Relaxed structures: NbC

In NbC, one Nb atom in 16 was replaced by Cr, Mn or Bi. All runs used one cell of 32 atoms, in which the atoms and the lattice relaxed.

NbC (Fm-3m), relaxed in r2SCAN+rVV10:
{"group": "Fm-3m", "cell": {"a": 4.475}, "sites": [["C", "4b", 0, 0, 0.5], ["Nb", "4a", 0, 0, 0]]}

Cr substituting for Nb in NbC (Fm-3m), 1 in 16, spin-polarized, relaxed in r2SCAN:
{"group": "Im-3m", "cell": {"a": 8.937}, "sites": [["C", "8c", 0.25, 0.25, 0.25], ["C", "12d", 0, 0.25, 0.5], ["C", "12e", 0, 0, 0.2455], ["Cr", "2a", 0, 0, 0], ["Nb", "6b", 0, 0, 0.5], ["Nb", "24h", 0, 0.2498, 0.2498]]}

Cr substituting for Nb in NbC (Fm-3m), 1 in 16, spin-polarized, relaxed in PBEsol:
{"group": "Im-3m", "cell": {"a": 8.863}, "sites": [["C", "8c", 0.25, 0.25, 0.25], ["C", "12d", 0, 0.25, 0.5], ["C", "12e", 0, 0, 0.2442], ["Cr", "2a", 0, 0, 0], ["Nb", "6b", 0, 0, 0.5], ["Nb", "24h", 0, 0.2496, 0.2496]]}

Cr substituting for Nb in NbC (Fm-3m), 1 in 16, spin-polarized, relaxed in r2SCAN+rVV10:
{"group": "Im-3m", "cell": {"a": 8.923}, "sites": [["C", "8c", 0.25, 0.25, 0.25], ["C", "12d", 0, 0.25, 0.5], ["C", "12e", 0, 0, 0.2454], ["Cr", "2a", 0, 0, 0], ["Nb", "6b", 0, 0, 0.5], ["Nb", "24h", 0, 0.2498, 0.2498]]}

Cr substituting for Nb in NbC (Fm-3m), 1 in 16, spin-polarized, relaxed in HSE06:
{"group": "Im-3m", "cell": {"a": 8.884}, "sites": [["C", "8c", 0.25, 0.25, 0.25], ["C", "12d", 0, 0.25, 0.5], ["C", "12e", 0, 0, 0.2459], ["Cr", "2a", 0, 0, 0], ["Nb", "6b", 0, 0, 0.5], ["Nb", "24h", 0, 0.2502, 0.2502]]}

Mn substituting for Nb in NbC (Fm-3m), 1 in 16, spin-polarized, relaxed in r2SCAN:
{"group": "Im-3m", "cell": {"a": 8.941}, "sites": [["C", "8c", 0.25, 0.25, 0.25], ["C", "12d", 0, 0.25, 0.5], ["C", "12e", 0, 0, 0.246], ["Mn", "2a", 0, 0, 0], ["Nb", "6b", 0, 0, 0.5], ["Nb", "24h", 0, 0.2497, 0.2497]]}

Mn substituting for Nb in NbC (Fm-3m), 1 in 16, spin-polarized, relaxed in PBEsol:
{"group": "Im-3m", "cell": {"a": 8.866}, "sites": [["C", "8c", 0.25, 0.25, 0.25], ["C", "12d", 0, 0.25, 0.5], ["C", "12e", 0, 0, 0.2436], ["Mn", "2a", 0, 0, 0], ["Nb", "6b", 0, 0, 0.5], ["Nb", "24h", 0, 0.25, 0.25]]}

Mn substituting for Nb in NbC (Fm-3m), 1 in 16, spin-polarized, relaxed in r2SCAN+rVV10:
{"group": "Im-3m", "cell": {"a": 8.927}, "sites": [["C", "8c", 0.25, 0.25, 0.25], ["C", "12d", 0, 0.25, 0.5], ["C", "12e", 0, 0, 0.2457], ["Mn", "2a", 0, 0, 0], ["Nb", "6b", 0, 0, 0.5], ["Nb", "24h", 0, 0.2497, 0.2497]]}

Mn substituting for Nb in NbC (Fm-3m), 1 in 16, spin-polarized, relaxed in HSE06 (doubtful):
{"group": "Im-3m", "cell": {"a": 8.9}, "sites": [["C", "8c", 0.25, 0.25, 0.25], ["C", "12d", 0, 0.25, 0.5], ["C", "12e", 0, 0, 0.2508], ["Mn", "2a", 0, 0, 0], ["Nb", "6b", 0, 0, 0.5], ["Nb", "24h", 0, 0.2493, 0.2493]]}

Bi substituting for Nb in NbC (Fm-3m), 1 in 16, relaxed in r2SCAN:
{"group": "Im-3m", "cell": {"a": 9.049}, "sites": [["Bi", "2a", 0, 0, 0], ["C", "8c", 0.25, 0.25, 0.25], ["C", "12d", 0, 0.25, 0.5], ["C", "12e", 0, 0, 0.2595], ["Nb", "6b", 0, 0, 0.5], ["Nb", "24h", 0, 0.2563, 0.2563]]}

Bi substituting for Nb in NbC (Fm-3m), 1 in 16, relaxed in PBEsol:
{"group": "Im-3m", "cell": {"a": 8.984}, "sites": [["Bi", "2a", 0, 0, 0], ["C", "8c", 0.25, 0.25, 0.25], ["C", "12d", 0, 0.25, 0.5], ["C", "12e", 0, 0, 0.2592], ["Nb", "6b", 0, 0, 0.5], ["Nb", "24h", 0, 0.2558, 0.2558]]}

Bi substituting for Nb in NbC (Fm-3m), 1 in 16, relaxed in r2SCAN+rVV10:
{"group": "Im-3m", "cell": {"a": 9.034}, "sites": [["Bi", "2a", 0, 0, 0], ["C", "8c", 0.25, 0.25, 0.25], ["C", "12d", 0, 0.25, 0.5], ["C", "12e", 0, 0, 0.2593], ["Nb", "6b", 0, 0, 0.5], ["Nb", "24h", 0, 0.2561, 0.2561]]}

Bi substituting for Nb in NbC (Fm-3m), 1 in 16, relaxed in HSE06:
{"group": "Im-3m", "cell": {"a": 8.99}, "sites": [["Bi", "2a", 0, 0, 0], ["C", "8c", 0.25, 0.25, 0.25], ["C", "12d", 0, 0.25, 0.5], ["C", "12e", 0, 0, 0.2592], ["Nb", "6b", 0, 0, 0.5], ["Nb", "24h", 0, 0.2563, 0.2563]]}
